Relaxed structures: CoMnCTe

In CoMnCTe, every Te atom was replaced by S or Se. Each began in the structure of CoMnCTe, and the atoms and the lattice relaxed within its symmetry.

CoMnCSe (Pmn21), held on the lattice of CoMnCTe, spin-polarized, relaxed in PBEsol:
{"group": "Pmn2_1", "cell": {"a": 2.946, "b": 6.797, "c": 5.428}, "sites": [["C", "2a", 0, 0.5868, 0.1229], ["Co", "2a", 0, 0.2308, 0.6395], ["Mn", "2a", 0, 0.5792, 0.7649], ["Se", "2a", 0, 0.8867, 0.4727]]}
